Crystal record: SrHe2TiF6 (Fm-3m)

This crystal was built from CaHe2ZrF6 (Fm-3m) by replacing Zr by Ti, then replacing Ca by Sr.

How was it computed?
The geometry is from r2SCAN (our DFT code, 700 eV cutoff) under symmetry constraints. Single-point runs followed with the hybrid HSE06 (Quantum ESPRESSO). Values from PBEsol (VASP) and the machine-learned potential SevenNet-l3i5 follow a separate relaxation.

Computing times, on virtual CPUs of a shared AMD EPYC server
Method | k-points | One run
r2SCAN (our DFT code) | 6×6×6 | 32 s on 1 CPU
PBEsol (VASP) | 6×6×6 | not given
r2SCAN+D3(BJ) (our DFT code) | 6×6×6 | 17 s on 1 CPU
HSE06 (Quantum ESPRESSO) | 3×3×3 | not given
r2SCAN0 (our DFT code) | 3×3×3 | 55 s on 1 CPU
HSE06+BSE (VASP) | 4×4×4 | not given
SevenNet-l3i5 | n/a | 1.9 s on 1 CPU
One run is the wall time to compute the 10-atom cell from scratch, at fixed geometry with those k-points, plus any analysis of its bands, orbitals and charges, which differs between methods. The time of a method with +BSE in its name includes its semilocal bands and screening, but not the run whose gap it borrows.

Where are the atoms?
The crystal is cubic (Fm-3m). Its primitive cell in extended XYZ format, in Å:
10
Lattice="0 4.2882 4.2882 4.2882 0 4.2882 4.2882 4.2882 0" pbc="T T T"
He 2.144 2.144 2.144
He 6.432 6.432 6.432
F 2.417 4.288 4.288
F 6.16 4.288 4.288
F 4.288 2.417 4.288
F 4.288 6.16 4.288
F 4.288 4.288 2.417
F 4.288 4.288 6.16
Sr 0 0 0
Ti 4.288 4.288 4.288

Sr has 6 F at 2.42 Å; Ti has 6 F at 1.87 Å.

What is known of its stability?
At 0 K, r2SCAN finds no imaginary vibration at the zone centre, though LDA in our DFT code finds a vibration that is very soft or unstable.

What does the calculation predict?
Property | Method and value
Band gap (eV) | r2SCAN gives 5.48, HSE06 gives 7.22, PBEsol gives 4.91
Formation energy (eV/atom) | r2SCAN gives −3.135, PBEsol gives −2.928, SevenNet-l3i5 gives −2.908
Volume per atom (Å³) | r2SCAN gives 15.77, PBEsol gives 15.67, SevenNet-l3i5 gives 16.29
Mean static permittivity | r2SCAN gives 5.7, PBEsol gives 6.0
Bulk modulus (GPa) | PBEsol gives 54
Mean electronic permittivity | r2SCAN gives 2.01, PBEsol gives 2.11
Shear modulus (GPa) | PBEsol gives 20

In r2SCAN the gap is direct; the valence edge is mainly F p; the conduction edge is mainly Ti d. Excitons were added by the Bethe-Salpeter equation (HSE06+BSE, in VASP), on PBEsol bands moved rigidly to the gap of HSE06. In tests, such excitons' binding energies lay up to 35% above those of published calculations. The ions are held still. In a polar crystal their screening weakens the real binding, at times severalfold if it is well under 1 eV. The equation's k-mesh and limited bands can put its refractive index 5% off, or 10% near the absorption edge. HSE06's gap is often 1 to 3 eV too narrow in a wide-gap crystal, and about 1 eV in a thin film, which puts the excitons too low by as much, and an index up to 15% too high. In HSE06+BSE, the lowest direct exciton's binding energy is 3.90 eV, the lowest bright exciton's energy is 4.53 eV and the mean refractive index at 589 nm is 1.53. The binding energy counts from the smallest direct gap, and that exciton is dark or weak.